Relaxed structures: YNi2Si2

Biaxial strain was applied to YNi2Si2 in the (001) plane. Positive strain is tensile. The atoms and the rest of the lattice relaxed, so that the only stress is the imposed one.

YNi2Si2 (I4/mmm), +0.75% biaxial strain in the (001) plane, relaxed in PBEsol (VASP):
{"group": "I4/mmm", "cell": {"a": 3.954, "c": 9.388}, "sites": [["Ni", "4d", 0, 0.5, 0.25], ["Si", "4e", 0, 0, 0.3718], ["Y", "2a", 0, 0, 0]]}

YNi2Si2 (I4/mmm), +1.5% biaxial strain in the (001) plane, relaxed in PBEsol (VASP):
{"group": "I4/mmm", "cell": {"a": 3.984, "c": 9.325}, "sites": [["Ni", "4d", 0, 0.5, 0.25], ["Si", "4e", 0, 0, 0.3709], ["Y", "2a", 0, 0, 0]]}

YNi2Si2 (I4/mmm), +2.25% biaxial strain in the (001) plane, relaxed in PBEsol (VASP):
{"group": "I4/mmm", "cell": {"a": 4.013, "c": 9.262}, "sites": [["Ni", "4d", 0, 0.5, 0.25], ["Si", "4e", 0, 0, 0.37], ["Y", "2a", 0, 0, 0]]}

YNi2Si2 (I4/mmm), +2.25% biaxial strain in the (001) plane, other dimensions held, relaxed in PBEsol (VASP):
{"group": "I4/mmm", "cell": {"a": 4.013, "c": 9.45}, "sites": [["Ni", "4d", 0, 0.5, 0.25], ["Si", "4e", 0, 0, 0.3705], ["Y", "2a", 0, 0, 0]]}
